Computed properties of Ag3Hg2In3Te6Se2 (P1)

This crystal was built from Ag3Hg2In3Te8 (P-4) by replacing 25% of the Te by Se in an ordered pattern.

We optimised the atoms and lattice with plane-wave r2SCAN in our DFT code. For comparison we relaxed it with the hybrid HSE06 (our DFT code) and PBEsol (our DFT code).

Computing times, on virtual CPUs of a shared AMD EPYC server
Method | k-points | One run
r2SCAN (our DFT code) | 4×4×2 | 2 min on 2 CPUs
r2SCAN (VASP) | 4×4×2 | not given
PBEsol (our DFT code) | 4×4×2 | 2.5 min on 1 CPU
r2SCAN+D4 (our DFT code) | 4×4×2 | 69 s on 2 CPUs
rMS-RPBEl (VASP) | 4×4×2 | not given
HSE06 (our DFT code) | 3×3×2 | 1.8 min on 4 CPUs
HISS (our DFT code) | 3×3×2 | 2.2 min on 4 CPUs
One run is the wall time to compute the 16-atom cell from scratch, at fixed geometry with those k-points, plus any analysis of its bands, orbitals and charges, which differs between methods. Semilocal runs correct the energies, forces and stresses of HSE06 (our DFT code) and HISS (our DFT code) for a coarse k-mesh, and a single run's time leaves them out.

Spin-orbit coupling is left out of the properties listed below, though the crystal holds Hg and Te. The HSE06 k-mesh is coarse, which can put its gap about 0.1 eV off.

The crystal is triclinic, P1 (No. 1), with a = 6.431 Å, b = 6.446 Å, c = 12.681 Å, α = 90.3°, β = 90.2°, γ = 90.1°. Its sites are Ag (0.008, 0.019, 0.9929), (0.486, 0.017, 0.7612), (0.021, 0.472, 0.2510); In (0.489, 0.502, 0.9981), (0.486, 0.005, 0.2525), (0.007, 0.496, 0.7539); Se (0.247, 0.266, 0.8770), (0.257, 0.241, 0.3750); Te (0.744, 0.248, 0.1233), (0.750, 0.755, 0.8756), (0.231, 0.754, 0.1236), (0.753, 0.238, 0.6293), (0.755, 0.741, 0.3649), (0.257, 0.754, 0.6292); Hg (0.004, 0.995, 0.4936), (0.505, 0.496, 0.4990).

Property | r2SCAN | HSE06 | PBEsol
Band gap (eV) | 0.18 | 0.60 | 0.00
Formation energy (eV/atom) | −0.353 | −0.400 | −0.224
Volume per atom (Å³) | 32.85 | 32.93 | 31.88
Harmonic-mean electron mass (m_e) | n/a | 0.060 | n/a

The r2SCAN gap is so narrow that the bands may be crossed or inverted. The hybrid HISS in our DFT code disagrees on the band gap, giving 0.96 eV.

At 0 K, the machine-learned potential PET-MAD-S 1.6 finds no imaginary vibration in a supercell of 64 atoms. Its r2SCAN energy of mixing from Ag3Hg2In3Te8 and Ag3Hg2In3Se8 in the P-4 structure is +9 meV/atom.